Crystal record: La4Cu6ZnCdSn8 (I-42m)

This crystal was derived from La2Cu3ZnSn4 (P-4m2) by replacing 50% of the Zn by Cd in an ordered pattern.

We optimised the atoms and lattice with plane-wave r2SCAN in VASP, keeping the symmetry. For comparison we relaxed it with PBEsol (VASP) and the machine-learned potential PET-MAD-S 1.6.

Computing times, on virtual CPUs of a shared AMD EPYC server
Method | k-points | One run
r2SCAN (VASP) | 5×5×5 | 25 min on 16 CPUs
PBEsol (VASP) | 5×5×5 | 3.2 min on 16 CPUs
MS2 (VASP) | 5×5×5 | 11 min on 16 CPUs
PET-MAD-S 1.6 | n/a | under 1 s on 1 CPU
One run is the wall time to compute the 20-atom cell from scratch, at fixed geometry with those k-points, plus any analysis of its bands, orbitals and charges, which differs between methods.

Optical values are for the mean permittivity over polarisations, from direct transitions, broadened by 0.1 eV or more, and lack excitons, local fields and phonons. They have a k-mesh of their own (8×8×8), which can leave them a few per cent off. Free electrons have Gaussian fillings of 0.2 eV here, and an assumed damping of 0.1 eV. In tests on known metals, the reflectance of orange or red light was typically 5 points off, but up to 30 in coloured ones such as copper and gold.

The crystal is tetragonal (I-42m). Its primitive cell in extended XYZ format, in Å:
20
Lattice="4.4806 -4.4806 0 4.4806 4.4806 0 -4.4806 0 11.0752" pbc="T T T"
Cu 0 0 0
Cu 4.481 0 0
Cu -0.019 -2.24 6.992
Cu 0.019 2.24 6.992
Cu 6.721 0.019 4.083
Cu 2.24 -0.019 4.083
Cd 2.24 2.24 0
Zn 2.24 -2.24 0
Sn 2.24 2.24 5.522
Sn 2.24 -2.24 5.553
Sn 0 0 5.538
Sn 4.481 0 5.538
Sn -0.072 -2.24 9.53
Sn 0.072 2.24 9.53
Sn 6.721 0.072 1.545
Sn 2.24 -0.072 1.545
La 4.466 2.24 2.764
La 4.496 -2.24 2.764
La -2.24 0.015 8.311
La 2.24 -0.015 8.311

Formation energy (eV/atom): r2SCAN gives −0.499, PBEsol gives −0.493, PET-MAD-S 1.6 gives −0.490
Volume per atom (Å³): r2SCAN gives 22.23, PBEsol gives 21.55, PET-MAD-S 1.6 gives 22.11
Reflectance at 589 nm (%): r2SCAN gives 55.7, PBEsol gives 57.2
Refractive index at 589 nm: r2SCAN gives 3.31, PBEsol gives 3.24

It has no band gap in r2SCAN.

At 0 K, PET-MAD-S 1.6 finds no imaginary vibration in a supercell of 80 atoms.